Relaxed structures: HfTi2C2N

In HfTi2C2N, every Hf atom was replaced by Ru or Ta. Each began in the structure of HfTi2C2N, and the atoms and the lattice relaxed within its symmetry.

HfTi2C2N (P-3m1), relaxed in r2SCAN:
{"group": "P-3m1", "cell": {"a": 3.116, "c": 7.635}, "sites": [["C", "2d", "1/3", "2/3", 0.1823], ["Hf", "1a", 0, 0, 0], ["N", "1b", 0, 0, 0.5], ["Ti", "2d", "1/3", "2/3", 0.6631]]}

RuTi2C2N (P-3m1), relaxed in r2SCAN:
{"group": "P-3m1", "cell": {"a": 3.098, "c": 7.103}, "sites": [["C", "2d", "1/3", "2/3", 0.1633], ["N", "1b", 0, 0, 0.5], ["Ru", "1a", 0, 0, 0], ["Ti", "2d", "1/3", "2/3", 0.6783]]}

RuTi2C2N (P-3m1), held on the lattice of HfTi2C2N, relaxed in PBEsol:
{"group": "P-3m1", "cell": {"a": 3.095, "c": 7.579}, "sites": [["C", "2d", "1/3", "2/3", 0.1622], ["N", "1b", 0, 0, 0.5], ["Ru", "1a", 0, 0, 0], ["Ti", "2d", "1/3", "2/3", 0.6739]]}

RuTi2C2N (P-3m1), held on the lattice of HfTi2C2N, relaxed in r2SCAN:
{"group": "P-3m1", "cell": {"a": 3.116, "c": 7.635}, "sites": [["C", "2d", "1/3", "2/3", 0.1649], ["N", "1b", 0, 0, 0.5], ["Ru", "1a", 0, 0, 0], ["Ti", "2d", "1/3", "2/3", 0.6771]]}
